Rb5Hg3 (P3m1)

Rb5Hg3 was modelled from K5Ag3 (P3m1; itself made from K by substitution) by replacing K by Rb, then replacing Ag by Hg.

We optimised the atoms and lattice with plane-wave PBE in GPAW, keeping the symmetry. We then ran r2SCAN+D4 (VASP) on the result. For comparison we relaxed it with the machine-learned potential PET-OMAD-S.

Computing times, on virtual CPUs of a shared server
Method | k-points | One run
PBE (GPAW) | 9×9×2 | 2.9 min on 8 CPUs
r2SCAN+D4 (VASP) | 9×9×2 | not given
PET-OMAD-S | n/a | under 1 s on 1 CPU
One run is the wall time to compute the 8-atom cell from scratch, at fixed geometry with those k-points, plus any analysis of its bands, orbitals and charges, which differs between methods.

The density of states is a broadened average over interpolated bands, and can be 20% or more from the value at the Fermi level itself.

The crystal is trigonal (P3m1). Its primitive cell in extended XYZ format, in Å:
8
Lattice="5.064 0 0 -2.532 4.3856 0 0 0 22.7725" pbc="T T T"
Rb 0 2.924 0.002
Rb 2.532 1.462 8.811
Rb 0 2.924 4.76
Rb 0 2.924 12.984
Rb 2.532 1.462 18.725
Hg 0 0 2.384
Hg 0 2.924 16.564
Hg 0 0 15.474

At 0 K, PET-OMAD-S finds a vibration that is very soft or unstable.

Property | Method and value
Formation energy (eV/atom) | PBE gives −0.114, PET-OMAD-S gives −0.080
Volume per atom (Å³) | PBE gives 63.22, PET-OMAD-S gives 58.68
Density of states at E_F (states/eV per atom) | PBE gives 0.66, r2SCAN+D4 gives 0.60

It has no band gap in PBE.